Relaxed structures: HfVN2

One point defect at a time was put into strained HfVN2: V vacancy; N interstitial. The perfect cell has 36 atoms. Its lattice was held, and the atoms relaxed.

HfVN2 (P3m1), under +2.4% of biaxial strain in the (0001) plane, relaxed in PBEsol (Quantum ESPRESSO):
{"group": "P3m1", "cell": {"a": 3.004, "c": 5.232}, "sites": [["Hf", "1b", "1/3", "2/3", 0.0001], ["N", "1a", 0, 0, 0.2662], ["N", "1a", 0, 0, 0.7336], ["V", "1c", "2/3", "1/3", 0.5001]]}

A neutral V vacancy in HfVN2 (P3m1), under +2.4% of biaxial strain in the (0001) plane, 36-atom cell, relaxed in PBEsol (Quantum ESPRESSO):
{"group": "R3m", "cell": {"a": 9.011, "c": 15.697}, "sites": [["Hf", "9b", 0.1081, 0.2162, 0.4371], ["Hf", "9b", 0.1088, 0.2176, 0.1201], ["Hf", "9b", 0.109, 0.2181, 0.776], ["N", "9b", 0.2115, 0.423, 0.0252], ["N", "9b", 0.2127, 0.4255, 0.8665], ["N", "9b", 0.2179, 0.1089, 0.0245], ["N", "9b", 0.2196, 0.1098, 0.5319], ["N", "9b", 0.2214, 0.4428, 0.3535], ["N", "9b", 0.2215, 0.1107, 0.8658], ["V", "3a", 0, 0, 0.6092], ["V", "3a", 0, 0, 0.9457], ["V", "18c", 0.0008, 0.3258, 0.9443]]}

A neutral N interstitial in HfVN2 (P3m1), under +2.4% of biaxial strain in the (0001) plane, 36-atom cell, relaxed in PBEsol (Quantum ESPRESSO):
37
Lattice="4.5055 -2.6012 5.2324 4.5055 2.6012 -5.2324 0 5.2025 5.2324" pbc="T T T"
N 4.557 2.545 -3.865
N 4.581 2.558 -1.444
Hf 3.139 1.652 -0.169
Hf 4.542 4.311 -0.054
Hf 6.07 1.696 -0.002
N 4.57 2.578 1.335
N 3.057 5.192 1.334
N 6.045 5.179 1.339
N 3.078 -0.107 1.363
N 6.045 -0.024 1.373
N 1.865 1.994 1.393
N 7.518 2.604 1.368
N 1.163 3.141 1.376
V 7.553 0.848 2.543
V 3.042 3.412 2.514
V 4.558 0.82 2.573
V 6.029 3.457 2.561
V 4.548 6.024 2.562
V 1.593 0.631 2.703
N 3.092 -0.057 3.84
N 6.065 -0.013 3.832
N 1.541 2.58 3.787
N 4.509 2.593 3.765
N 7.546 2.619 3.79
N 3.041 5.138 3.765
N 6.056 5.183 3.802
Hf 6.045 1.824 5.068
Hf 4.572 -0.876 5.231
Hf 3.028 1.717 5.191
Hf 1.541 4.298 5.188
Hf 4.556 4.319 5.183
Hf 7.548 4.342 5.233
N 4.489 2.651 6.598
V 3.062 3.456 7.839
V 6.033 3.465 7.801
V 4.384 0.994 7.939
N 4.539 2.636 9.071
